Crystal record: Ta3Cu (Cmmm)

Ta3Cu was derived from V3Cu (Cmmm) by replacing V by Ta.

Method
Structure relaxed by r2SCAN in the program VASP. Relaxed separately: PBEsol (VASP).

Computing times, on virtual CPUs of a shared AMD EPYC server
Method | k-points | One run
r2SCAN (VASP) | 15×15×4 | 5.2 min on 4 CPUs
PBEsol (VASP) | 15×15×4 | 4.1 min on 1 CPU
mBEEF (VASP) | 15×15×4 | 6.8 min on 2 CPUs
rSCAN (VASP) | 15×15×4 | 9.6 min on 2 CPUs
HSE06 (VASP) | 12×12×4 | 26 min on 16 CPUs
One run is the wall time to compute the 4-atom cell from scratch, at fixed geometry with those k-points, plus any analysis of its bands, orbitals and charges, which differs between methods. HSE06 (VASP) takes its exact exchange from every second k-point along each axis.

The thermal expansion is from quasi-harmonic theory to first order, for the perfect crystal. Against 74 measured crystals, r2SCAN's mean coefficient was typically 10% off, and one time in ten 30% or more. PBEsol's was no worse, at 9% and 21%. The phonons were computed in supercells, with k-meshes of their own and a smearing of 0.3 eV. The learned potential's expansion is only a rough guide: typically 10% off PBEsol's, and at times a third or more. A metal's electrons add a small part, which the learned potential leaves out. The heat capacity is that of harmonic phonons and any free electrons at the static lattice, with the work of expansion. Against 65 measured crystals, the heat capacity in r2SCAN or PBEsol was typically 1.5% off, and one time in ten 5% or more.

Structure
Orthorhombic, Cmmm (No. 65), with a = 3.477 Å, b = 4.335 Å, c = 8.783 Å
Ta 2a (0, 0, 0), 4l (0, 1/2, 0.268)
Cu 2d (0, 0, 1/2)

Properties
Property | Method and value
Formation energy (eV/atom) | r2SCAN gives 0.077, PBEsol gives 0.069
Volume per atom (Å³) | r2SCAN gives 16.55, PBEsol gives 16.21
Mean linear thermal expansion coefficient at 300 K (10⁻⁶/K) | r2SCAN gives 8.12, PBEsol gives 7.95
Heat capacity at constant pressure at 300 K (J/(K·mol of atoms)) | r2SCAN gives 25.0, PBEsol gives 24.9

It has no band gap in r2SCAN, and the states at the Fermi level are mainly Ta d. It has none in HSE06 either.

Stability
At 0 K, r2SCAN finds no imaginary vibration at the zone centre. In r2SCAN it is unstable against its elements.